Relaxed structures: Ti3Ga

Biaxial strain was applied to Ti3Ga in the (001) plane. Positive strain is tensile. The atoms and the rest of the lattice relaxed, so that the only stress is the imposed one.

Ti3Ga (I4/mmm), +1% biaxial strain in the (001) plane, relaxed in r2SCAN (VASP):
{"group": "I4/mmm", "cell": {"a": 3.938, "c": 8.472}, "sites": [["Ga", "2b", 0, 0, 0.5], ["Ti", "2a", 0, 0, 0], ["Ti", "4d", 0, 0.5, 0.25]]}

Ti3Ga (I4/mmm), +1% biaxial strain in the (001) plane, relaxed in PBEsol (VASP):
{"group": "I4/mmm", "cell": {"a": 3.907, "c": 8.322}, "sites": [["Ga", "2b", 0, 0, 0.5], ["Ti", "2a", 0, 0, 0], ["Ti", "4d", 0, 0.5, 0.25]]}

Ti3Ga (I4/mmm), +2% biaxial strain in the (001) plane, relaxed in r2SCAN (VASP):
{"group": "I4/mmm", "cell": {"a": 3.977, "c": 8.396}, "sites": [["Ga", "2b", 0, 0, 0.5], ["Ti", "2a", 0, 0, 0], ["Ti", "4d", 0, 0.5, 0.25]]}

Ti3Ga (I4/mmm), +2% biaxial strain in the (001) plane, relaxed in PBEsol (VASP):
{"group": "I4/mmm", "cell": {"a": 3.946, "c": 8.244}, "sites": [["Ga", "2b", 0, 0, 0.5], ["Ti", "2a", 0, 0, 0], ["Ti", "4d", 0, 0.5, 0.25]]}

Ti3Ga (I4/mmm), +3% biaxial strain in the (001) plane, relaxed in r2SCAN (VASP):
{"group": "I4/mmm", "cell": {"a": 4.016, "c": 8.317}, "sites": [["Ga", "2b", 0, 0, 0.5], ["Ti", "2a", 0, 0, 0], ["Ti", "4d", 0, 0.5, 0.25]]}

Ti3Ga (I4/mmm), +3% biaxial strain in the (001) plane, relaxed in PBEsol (VASP):
{"group": "I4/mmm", "cell": {"a": 3.985, "c": 8.161}, "sites": [["Ga", "2b", 0, 0, 0.5], ["Ti", "2a", 0, 0, 0], ["Ti", "4d", 0, 0.5, 0.25]]}

Ti3Ga (I4/mmm), +3% biaxial strain in the (001) plane, other dimensions held, relaxed in r2SCAN (VASP):
{"group": "I4/mmm", "cell": {"a": 4.016, "c": 8.548}, "sites": [["Ga", "2b", 0, 0, 0.5], ["Ti", "2a", 0, 0, 0], ["Ti", "4d", 0, 0.5, 0.25]]}

Ti3Ga (I4/mmm), +3% biaxial strain in the (001) plane, other dimensions held, relaxed in PBEsol (VASP):
{"group": "I4/mmm", "cell": {"a": 3.985, "c": 8.4}, "sites": [["Ga", "2b", 0, 0, 0.5], ["Ti", "2a", 0, 0, 0], ["Ti", "4d", 0, 0.5, 0.25]]}
